Relaxed structures: Sc4RuAg

In Sc4RuAg, one Ru atom in 4 was replaced by Os or Pt. All runs used one cell of 24 atoms, in which the atoms and the lattice relaxed.

Sc4RuAg (P4/mmm), relaxed in r2SCAN:
{"group": "P4/mmm", "cell": {"a": 3.246, "c": 11.873}, "sites": [["Ag", "1d", 0.5, 0.5, 0.5], ["Ru", "1a", 0, 0, 0], ["Sc", "2g", 0, 0, 0.3456], ["Sc", "2h", 0.5, 0.5, 0.1276]]}

Sc4RuAg (P4/mmm), relaxed in PBEsol:
{"group": "P4/mmm", "cell": {"a": 3.206, "c": 11.731}, "sites": [["Ag", "1d", 0.5, 0.5, 0.5], ["Ru", "1a", 0, 0, 0], ["Sc", "2g", 0, 0, 0.3439], ["Sc", "2h", 0.5, 0.5, 0.1289]]}

Sc4RuAg (P4/mmm), relaxed in r2SCAN+SOC:
{"group": "P4/mmm", "cell": {"a": 3.246, "c": 11.869}, "sites": [["Ag", "1d", 0.5, 0.5, 0.5], ["Ru", "1a", 0, 0, 0], ["Sc", "2g", 0, 0, 0.3456], ["Sc", "2h", 0.5, 0.5, 0.1277]]}

Sc4RuAg (P4/mmm), relaxed in HSE06:
{"group": "P4/mmm", "cell": {"a": 3.254, "c": 11.885}, "sites": [["Ag", "1d", 0.5, 0.5, 0.5], ["Ru", "1a", 0, 0, 0], ["Sc", "2g", 0, 0, 0.3455], ["Sc", "2h", 0.5, 0.5, 0.1264]]}

Os substituting for Ru in Sc4RuAg (P4/mmm), 1 in 4, relaxed in r2SCAN:
{"group": "I4/mmm", "cell": {"a": 6.494, "c": 23.772}, "sites": [["Ag", "8f", 0.25, 0.25, 0.25], ["Os", "2a", 0, 0, 0], ["Ru", "2b", 0, 0, 0.5], ["Ru", "4c", 0, 0.5, 0], ["Sc", "4e", 0, 0, 0.1726], ["Sc", "4e", 0, 0, 0.327], ["Sc", "8g", 0, 0.5, 0.1731], ["Sc", "16m", 0.2499, 0.2499, 0.0638]]}

Os substituting for Ru in Sc4RuAg (P4/mmm), 1 in 4, relaxed in PBEsol:
{"group": "I4/mmm", "cell": {"a": 6.416, "c": 23.479}, "sites": [["Ag", "8f", 0.25, 0.25, 0.25], ["Os", "2a", 0, 0, 0], ["Ru", "2b", 0, 0, 0.5], ["Ru", "4c", 0, 0.5, 0], ["Sc", "4e", 0, 0, 0.1716], ["Sc", "4e", 0, 0, 0.3277], ["Sc", "8g", 0, 0.5, 0.1723], ["Sc", "16m", 0.25, 0.25, 0.0644]]}

Os substituting for Ru in Sc4RuAg (P4/mmm), 1 in 4, relaxed in r2SCAN+SOC:
{"group": "I4/mmm", "cell": {"a": 6.493, "c": 23.769}, "sites": [["Ag", "8f", 0.25, 0.25, 0.25], ["Os", "2a", 0, 0, 0], ["Ru", "2b", 0, 0, 0.5], ["Ru", "4c", 0, 0.5, 0], ["Sc", "4e", 0, 0, 0.1726], ["Sc", "4e", 0, 0, 0.327], ["Sc", "8g", 0, 0.5, 0.1732], ["Sc", "16m", 0.25, 0.25, 0.0638]]}

Os substituting for Ru in Sc4RuAg (P4/mmm), 1 in 4, relaxed in HSE06:
{"group": "I4/mmm", "cell": {"a": 6.511, "c": 23.775}, "sites": [["Ag", "8f", 0.25, 0.25, 0.25], ["Os", "2a", 0, 0, 0], ["Ru", "2b", 0, 0, 0.5], ["Ru", "4c", 0, 0.5, 0], ["Sc", "4e", 0, 0, 0.1725], ["Sc", "4e", 0, 0, 0.327], ["Sc", "8g", 0, 0.5, 0.173], ["Sc", "16m", 0.25, 0.25, 0.0632]]}

Pt substituting for Ru in Sc4RuAg (P4/mmm), 1 in 4, relaxed in r2SCAN:
{"group": "I4/mmm", "cell": {"a": 6.489, "c": 23.853}, "sites": [["Ag", "8f", 0.25, 0.25, 0.25], ["Pt", "2a", 0, 0, 0], ["Ru", "2b", 0, 0, 0.5], ["Ru", "4c", 0, 0.5, 0], ["Sc", "4e", 0, 0, 0.1746], ["Sc", "4e", 0, 0, 0.3268], ["Sc", "8g", 0, 0.5, 0.1718], ["Sc", "16m", 0.2469, 0.2469, 0.435]]}

Pt substituting for Ru in Sc4RuAg (P4/mmm), 1 in 4, relaxed in PBEsol:
{"group": "I4/mmm", "cell": {"a": 6.419, "c": 23.514}, "sites": [["Ag", "8f", 0.25, 0.25, 0.25], ["Pt", "2a", 0, 0, 0], ["Ru", "2b", 0, 0, 0.5], ["Ru", "4c", 0, 0.5, 0], ["Sc", "4e", 0, 0, 0.1732], ["Sc", "4e", 0, 0, 0.3277], ["Sc", "8g", 0, 0.5, 0.1711], ["Sc", "16m", 0.2468, 0.2468, 0.4343]]}

Pt substituting for Ru in Sc4RuAg (P4/mmm), 1 in 4, relaxed in r2SCAN+SOC:
{"group": "I4/mmm", "cell": {"a": 6.486, "c": 23.864}, "sites": [["Ag", "8f", 0.25, 0.25, 0.25], ["Pt", "2a", 0, 0, 0], ["Ru", "2b", 0, 0, 0.5], ["Ru", "4c", 0, 0.5, 0], ["Sc", "4e", 0, 0, 0.1745], ["Sc", "4e", 0, 0, 0.3269], ["Sc", "8g", 0, 0.5, 0.1719], ["Sc", "16m", 0.247, 0.247, 0.4349]]}

Pt substituting for Ru in Sc4RuAg (P4/mmm), 1 in 4, relaxed in HSE06:
{"group": "I4/mmm", "cell": {"a": 6.499, "c": 23.945}, "sites": [["Ag", "8f", 0.25, 0.25, 0.25], ["Pt", "2a", 0, 0, 0], ["Ru", "2b", 0, 0, 0.5], ["Ru", "4c", 0, 0.5, 0], ["Sc", "4e", 0, 0, 0.1749], ["Sc", "4e", 0, 0, 0.3265], ["Sc", "8g", 0, 0.5, 0.1717], ["Sc", "16m", 0.2466, 0.2466, 0.4354]]}
